Relaxed structures: Ga2PAs

In Ga2PAs, every Ga atom was replaced by Al or In. Each began in the structure of Ga2PAs, and the atoms and the lattice relaxed within its symmetry.

Al2PAs (P-4m2), relaxed in LDA (ABINIT):
{"group": "P-4m2", "cell": {"a": 3.906, "c": 5.524}, "sites": [["Al", "2g", 0, 0.5, 0.2417], ["As", "1c", 0.5, 0.5, 0.5], ["P", "1a", 0, 0, 0]]}

Al2PAs (P-4m2), held on the lattice of Ga2PAs, relaxed in LDA (ABINIT):
{"group": "P-4m2", "cell": {"a": 3.884, "c": 5.492}, "sites": [["Al", "2g", 0, 0.5, 0.2416], ["As", "1c", 0.5, 0.5, 0.5], ["P", "1a", 0, 0, 0]]}
